Ta4Co3Ir3Al6 (Fmm2)

Ta4Co3Ir3Al6 was derived from Ta2Co3Al3 (P-4m2; itself made from TiCo3 by substitution) by replacing 50% of the Co by Ir in an ordered pattern.

How was it computed?
Structure relaxed by PBEsol in the program VASP. Also run on that structure: r2SCAN (VASP). Relaxed separately: the machine-learned potential PET-OMat-S.

Computing times, on virtual CPUs of a shared Intel Xeon server
Method | k-points | One run
PBEsol (VASP) | 6×6×6 | not given
r2SCAN (VASP) | 6×6×6 | not given
PET-OMat-S | n/a | under 1 s on 1 CPU
PBEsol+DMFT (w2dynamics) | 6×6×6 | 15 min on 16 CPUs
One run is the wall time to compute the 16-atom cell from scratch, at fixed geometry with those k-points, plus any analysis of its bands, orbitals and charges, which differs between methods. DMFT's k-points and times are for primitive cells, which can have fewer atoms, and one run covers its bands and all the iterations of its loop.

The density of states is a broadened average over interpolated bands, and can be 20% or more from the value at the Fermi level itself. The spins were started parallel, and another order may lie lower.

Where are the atoms?
data_Ta4Co3Ir3Al6
_symmetry_space_group_name_H-M 'Fmm2'
_symmetry_Int_Tables_number 42
_cell_length_a 7.604
_cell_length_b 7.674
_cell_length_c 15.585
_cell_angle_alpha 90
_cell_angle_beta 90
_cell_angle_gamma 90
loop_
_atom_site_label
_atom_site_fract_x
_atom_site_fract_y
_atom_site_fract_z
Al1 0 0 0.8674
Al2 0 0 0.3734
Al3 0.25 0.25 0.1301
Al4 0 0.2505 0.0007
Ir1 0.25 0.25 0.3761
Co1 0 0.2507 0.2485
Co2 0 0 0.122
Ir2 0 0 0.6236
Ta1 0.2386 0 0.2479
Ta2 0.2449 0 0.0034

What is known of its stability?
At 0 K, PET-OMat-S finds no imaginary vibration in a supercell of 64 atoms.

What does the calculation predict?
Property | PBEsol | PET-OMat-S | r2SCAN
Formation energy (eV/atom) | −0.339 | −0.361 | n/a
Spin moment per atom (μB) | 0.07 | n/a | 0.31
Volume per atom (Å³) | 14.21 | 14.65 | n/a
Bulk modulus (GPa) | n/a | 185 | n/a
Density of states within 0.4 eV of E_F (states/eV per atom) | 0.84 | n/a | 0.63

It has no band gap in PBEsol, and the states at the Fermi level are mainly Co d and Ta d. Dynamical mean-field theory (PBEsol+DMFT in w2dynamics; U = 7.3 eV and J = 0.88 eV on Co d) describes the paramagnet at 600 K. Such results depend on U and J. The paramagnet is a Fermi liquid. It has a mass enhancement of 1.3 and no large unscreened d moment.